Relaxed structures: Sr2AuN

In Sr2AuN, every N atom was replaced by C or P. Each began in the structure of Sr2AuN, and the atoms and the lattice relaxed within its symmetry.

Sr2AuN (Cmcm), relaxed in r2SCAN (VASP):
{"group": "Cmcm", "cell": {"a": 3.768, "b": 19.066, "c": 5.253}, "sites": [["Au", "4c", 0, 0.0396, 0.25], ["N", "4c", 0, 0.1921, 0.75], ["Sr", "4c", 0, 0.2144, 0.25], ["Sr", "4c", 0, 0.4, 0.25]]}

Sr2AuN (Cmcm), relaxed in PBEsol (VASP):
{"group": "Cmcm", "cell": {"a": 3.73, "b": 18.868, "c": 5.185}, "sites": [["Au", "4c", 0, 0.0379, 0.25], ["N", "4c", 0, 0.1923, 0.75], ["Sr", "4c", 0, 0.2135, 0.25], ["Sr", "4c", 0, 0.4003, 0.25]]}

Sr2AuN (Cmcm), relaxed in LDA (SIESTA):
{"group": "Cmcm", "cell": {"a": 3.654, "b": 18.66, "c": 5.139}, "sites": [["Au", "4c", 0, 0.039, 0.25], ["N", "4c", 0, 0.1925, 0.75], ["Sr", "4c", 0, 0.213, 0.25], ["Sr", "4c", 0, 0.4004, 0.25]]}

Sr2AuC (Cmcm), relaxed in LDA (SIESTA):
{"group": "Cmcm", "cell": {"a": 3.914, "b": 19.094, "c": 4.995}, "sites": [["Au", "4c", 0, 0.0392, 0.25], ["C", "4c", 0, 0.1902, 0.75], ["Sr", "4c", 0, 0.2092, 0.25], ["Sr", "4c", 0, 0.4082, 0.25]]}

Sr2AuP (Cmcm), unstable to distortion according to a learned potential, relaxed in PBEsol (VASP):
{"group": "Cmcm", "cell": {"a": 4.228, "b": 19.784, "c": 5.749}, "sites": [["Au", "4c", 0, 0.0401, 0.25], ["P", "4c", 0, 0.1825, 0.75], ["Sr", "4c", 0, 0.2092, 0.25], ["Sr", "4c", 0, 0.4203, 0.25]]}

Sr2AuP (Cmcm), unstable to distortion according to a learned potential, relaxed in LDA (SIESTA):
{"group": "Cmcm", "cell": {"a": 4.137, "b": 19.623, "c": 5.636}, "sites": [["Au", "4c", 0, 0.0416, 0.25], ["P", "4c", 0, 0.1816, 0.75], ["Sr", "4c", 0, 0.2087, 0.25], ["Sr", "4c", 0, 0.4218, 0.25]]}
